Relaxed structures: SrZn

One point defect at a time was put into SrZn: Zn vacancy; C interstitial. The perfect cell has 32 atoms. Its lattice was held, and the atoms relaxed.

SrZn (Pnma), relaxed in r2SCAN:
{"group": "Pnma", "cell": {"a": 8.837, "b": 4.575, "c": 6.221}, "sites": [["Sr", "4c", 0.1782, 0.25, 0.107], ["Zn", "4c", 0.0241, 0.25, 0.5862]]}

SrZn (Pnma), relaxed in PBEsol:
{"group": "Pnma", "cell": {"a": 8.611, "b": 4.52, "c": 6.192}, "sites": [["Sr", "4c", 0.1782, 0.25, 0.1116], ["Zn", "4c", 0.0258, 0.25, 0.5927]]}

SrZn (Pnma), relaxed in r2SCAN+rVV10:
{"group": "Pnma", "cell": {"a": 8.793, "b": 4.554, "c": 6.169}, "sites": [["Sr", "4c", 0.1777, 0.25, 0.1055], ["Zn", "4c", 0.0243, 0.25, 0.5866]]}

A neutral Zn vacancy in SrZn (Pnma), 32-atom cell, relaxed in r2SCAN:
31
Lattice="-8.8368 0 -6.221 8.8368 0 -6.221 0 -9.1498 -6.221" pbc="T T T"
Sr -1.583 -5.689 -13.124
Zn -4.194 -8.006 -12.979
Zn 4.609 -8.006 -12.994
Zn -4.639 -5.728 -11.878
Zn 4.204 -5.726 -11.9
Sr 1.599 -3.444 -11.769
Sr -7.33 -8.006 -11.711
Sr 1.603 -8.006 -11.687
Sr -2.857 -8.006 -10.005
Sr 6.142 -8.006 -10.046
Zn 8.58 -5.589 -9.982
Sr -2.868 -3.442 -10.01
Sr 5.969 -3.42 -10.01
Zn -0.257 -1.274 -9.982
Zn -0.201 -5.712 -9.899
Zn 0.233 -3.452 -8.755
Zn 0.203 -8.006 -8.75
Sr -6.019 -5.702 -8.642
Sr 2.874 -5.745 -8.644
Sr 2.818 -1.16 -8.642
Sr -5.963 -1.117 -8.644
Sr -1.589 -5.706 -6.921
Sr -1.583 -1.173 -6.903
Sr 7.248 -1.156 -6.921
Zn -4.209 -3.428 -6.761
Zn 4.628 -3.435 -6.761
Zn -4.639 -1.134 -5.657
Zn 4.204 -1.136 -5.679
Sr 1.599 -3.419 -5.548
Zn -0.201 -1.15 -3.678
Zn 0.233 -3.41 -2.534

A neutral Zn vacancy in SrZn (Pnma), 32-atom cell, relaxed in PBEsol:
31
Lattice="-8.6113 0 -6.1917 8.6113 0 -6.1917 0 -9.0409 -6.1917" pbc="T T T"
Sr -1.543 -5.635 -13.092
Zn -4.083 -7.911 -12.952
Zn 4.521 -7.911 -12.969
Zn -4.54 -5.663 -11.786
Zn 4.084 -5.661 -11.804
Sr 1.565 -3.401 -11.684
Sr -7.14 -7.911 -11.648
Sr 1.573 -7.911 -11.603
Sr -2.775 -7.911 -9.986
Sr 5.95 -7.911 -10.013
Sr -2.796 -3.402 -9.99
Sr 5.815 -3.379 -9.99
Zn -0.211 -5.643 -9.885
Zn 8.356 -5.564 -9.948
Zn -0.255 -1.217 -9.948
Zn 0.212 -7.911 -8.675
Zn 0.241 -3.4 -8.684
Sr -5.862 -5.654 -8.578
Sr 2.795 -5.668 -8.576
Sr -5.817 -1.112 -8.576
Sr 2.75 -1.127 -8.578
Sr -1.55 -5.638 -6.91
Sr -1.543 -1.145 -6.9
Sr 7.062 -1.143 -6.91
Zn -4.084 -3.388 -6.772
Zn 4.527 -3.393 -6.772
Zn -4.54 -1.117 -5.595
Zn 4.084 -1.12 -5.612
Sr 1.565 -3.38 -5.492
Zn -0.211 -1.138 -3.693
Zn 0.241 -3.381 -2.492

A neutral Zn vacancy in SrZn (Pnma), 32-atom cell, relaxed in r2SCAN+rVV10:
31
Lattice="-8.7932 0 -6.1687 8.7932 0 -6.1687 0 -9.1079 -6.1687" pbc="T T T"
Sr -1.571 -5.666 -13.005
Zn -4.175 -7.969 -12.872
Zn 4.593 -7.969 -12.885
Zn -4.62 -5.702 -11.777
Zn 4.182 -5.701 -11.797
Sr 1.588 -3.426 -11.678
Sr -7.3 -7.969 -11.618
Sr 1.585 -7.969 -11.607
Sr -2.847 -7.969 -9.911
Sr 6.112 -7.969 -9.948
Zn 8.539 -5.573 -9.894
Sr -2.856 -3.426 -9.917
Sr 5.937 -3.405 -9.917
Zn -0.254 -1.258 -9.894
Zn -0.203 -5.684 -9.82
Zn 0.202 -7.969 -8.677
Zn 0.235 -3.434 -8.677
Sr -5.987 -5.68 -8.579
Sr 2.862 -5.72 -8.583
Sr 2.806 -1.151 -8.579
Sr -5.931 -1.111 -8.583
Sr -1.578 -5.678 -6.857
Sr 7.215 -1.153 -6.857
Sr -1.571 -1.165 -6.836
Zn -4.186 -3.412 -6.706
Zn 4.607 -3.418 -6.706
Zn -4.62 -1.129 -5.608
Zn 4.182 -1.13 -5.628
Sr 1.588 -3.405 -5.509
Zn -0.203 -1.147 -3.651
Zn 0.235 -3.397 -2.508

A neutral C interstitial in SrZn (Pnma), 32-atom cell, relaxed in r2SCAN:
33
Lattice="-8.8368 0 -6.221 8.8368 0 -6.221 0 -9.1498 -6.221" pbc="T T T"
Zn -0.202 -5.733 -16.156
Zn 0.625 -8.006 -14.873
C 2.538 -8.006 -14.289
Zn 4.309 -8.006 -13.276
Sr -1.562 -5.749 -13.18
Zn -4.153 -8.006 -13.086
Zn -4.593 -5.688 -11.986
Zn 4.268 -5.72 -11.902
Sr 1.598 -8.006 -11.798
Sr 1.568 -3.409 -11.821
Sr -7.126 -8.006 -11.658
Sr -2.968 -8.006 -10.054
Sr 6.145 -8.006 -10.109
Sr -2.804 -3.414 -10.058
Sr 6.033 -3.448 -10.058
Zn -0.212 -5.708 -9.939
Zn -0.202 -1.129 -9.935
Zn 0.181 -8.006 -8.854
Zn 0.212 -3.434 -8.82
Sr 2.869 -5.762 -8.706
Sr -5.952 -5.555 -8.742
Sr 2.885 -1.307 -8.742
Sr -5.968 -1.1 -8.706
Sr -1.578 -5.751 -6.975
Sr -1.562 -1.114 -6.959
Sr 7.259 -1.112 -6.975
Zn -4.171 -3.453 -6.809
Zn 4.666 -3.41 -6.809
Zn -4.593 -1.174 -5.765
Zn 4.268 -1.142 -5.681
Sr 1.568 -3.454 -5.6
Zn -0.212 -1.155 -3.718
Zn 0.212 -3.429 -2.599

A neutral C interstitial in SrZn (Pnma), 32-atom cell, relaxed in PBEsol:
33
Lattice="-8.6113 0 -6.1917 8.6113 0 -6.1917 0 -9.0409 -6.1917" pbc="T T T"
Zn -0.204 -5.683 -16.1
Zn 0.591 -7.911 -14.811
C 2.484 -7.911 -14.195
Zn 4.25 -7.911 -13.206
Zn -4.04 -7.911 -13.052
Sr -1.519 -5.685 -13.144
Zn -4.488 -5.623 -11.897
Zn 4.137 -5.664 -11.823
Sr 1.554 -7.911 -11.729
Sr 1.53 -3.37 -11.741
Sr -6.947 -7.911 -11.603
Sr 5.971 -7.911 -10.072
Sr -2.881 -7.911 -10.026
Sr -2.731 -3.372 -10.041
Sr 5.881 -3.408 -10.041
Zn -0.231 -5.649 -9.926
Zn -0.204 -1.097 -9.908
Zn 0.198 -7.911 -8.773
Sr -5.792 -5.487 -8.684
Zn 0.219 -3.395 -8.746
Sr 2.82 -1.294 -8.684
Sr 2.789 -5.688 -8.645
Sr -5.823 -1.092 -8.645
Sr -1.542 -5.696 -6.956
Sr -1.519 -1.096 -6.952
Sr 7.07 -1.085 -6.956
Zn -4.043 -3.411 -6.814
Zn 4.568 -3.37 -6.814
Zn -4.488 -1.158 -5.705
Zn 4.137 -1.117 -5.631
Sr 1.53 -3.411 -5.549
Zn -0.231 -1.132 -3.734
Zn 0.219 -3.386 -2.554

A neutral C interstitial in SrZn (Pnma), 32-atom cell, relaxed in r2SCAN+rVV10:
33
Lattice="-8.7932 0 -6.1687 8.7932 0 -6.1687 0 -9.1079 -6.1687" pbc="T T T"
Zn -0.202 -5.71 -16.019
Zn 0.618 -7.969 -14.753
C 2.542 -7.969 -14.197
Zn 4.296 -7.969 -13.158
Sr -1.55 -5.726 -13.056
Zn -4.13 -7.969 -12.982
Zn -4.571 -5.662 -11.885
Zn 4.243 -5.697 -11.803
Sr 1.588 -7.969 -11.705
Sr 1.556 -3.396 -11.731
Sr -7.087 -7.969 -11.564
Sr -2.973 -7.969 -9.952
Sr 6.11 -7.969 -10.016
Sr -2.794 -3.398 -9.961
Sr 5.999 -3.433 -9.961
Zn -0.214 -5.683 -9.857
Zn -0.202 -1.121 -9.85
Zn 0.18 -7.969 -8.774
Sr -5.918 -5.519 -8.682
Zn 0.212 -3.418 -8.742
Sr 2.875 -1.312 -8.682
Sr 2.856 -5.737 -8.641
Sr -5.937 -1.094 -8.641
Sr -1.566 -5.726 -6.904
Sr -1.55 -1.105 -6.887
Sr 7.228 -1.105 -6.904
Zn -4.147 -3.439 -6.754
Zn 4.646 -3.392 -6.754
Zn -4.571 -1.169 -5.716
Sr 1.556 -3.435 -5.563
Zn 4.243 -1.134 -5.634
Zn -0.214 -1.148 -3.688
Zn 0.212 -3.413 -2.573
